Relaxed structures from a DFT study of interstitial O in Ge (Fd-3m)

They can include metastable forms and reference structures, such as a clean host or a free molecule. Learned potentials proposed many of the starting structures, and made any amorphous part.

A periodic cell (Ge54O, charge -2), relaxed in DD-RSH-CAM:
55
Lattice="8.5147 -8.5147 0 8.5147 0 8.5147 0 -8.5147 8.5147" pbc="T T T"
Ge 7.806 -6.396 2.093
Ge 4.957 -3.553 2.094
Ge 2.28 -0.552 2.301
Ge 9.222 -10.646 3.416
Ge 6.387 -7.805 3.549
Ge 3.546 -4.969 3.55
Ge 7.833 -9.249 4.916
Ge 2.102 -3.522 4.916
Ge 4.964 -6.39 4.967
Ge 10.587 -6.354 4.978
Ge 7.823 -3.535 4.964
Ge 4.99 -0.786 4.974
Ge 9.251 -13.473 6.374
Ge 12.053 -10.667 6.372
Ge 6.394 -10.622 6.368
Ge 3.539 -7.816 6.391
Ge 9.209 -7.811 6.367
Ge 6.391 -4.962 6.388
Ge 7.801 -12.066 7.78
Ge 4.948 -9.265 7.794
Ge 10.647 -9.221 7.78
Ge 2.09 -6.407 7.797
Ge 7.841 -6.371 7.79
Ge 13.478 -6.38 7.756
Ge 4.984 -3.513 7.794
Ge 10.642 -3.548 7.842
Ge 7.781 -0.691 7.825
Ge 12.042 -13.464 9.14
Ge 6.404 -7.827 9.14
Ge 6.372 -13.497 9.203
Ge 9.224 -10.643 9.221
Ge 12.079 -7.79 9.202
Ge 9.263 -16.379 9.282
Ge 14.956 -10.689 9.282
Ge 3.494 -10.598 9.29
Ge 9.174 -4.918 9.285
Ge 4.968 -6.385 10.435
Ge 10.653 -12.071 10.631
Ge 7.796 -9.215 10.633
Ge 13.492 -9.223 10.607
Ge 10.644 -6.38 10.607
Ge 7.643 -3.707 10.816
Ge 9.197 -13.482 12.053
Ge 6.389 -10.679 12.051
Ge 12.063 -10.614 12.052
Ge 9.259 -7.811 12.054
Ge 12.358 -16.03 12.3
Ge 14.613 -13.78 12.303
O 13.505 -14.918 13.331
Ge 13.457 -11.999 13.49
Ge 10.628 -9.246 13.48
Ge 7.885 -6.409 13.49
Ge 14.888 -16.306 14.86
Ge 12.052 -13.463 14.891
Ge 9.215 -10.639 14.958
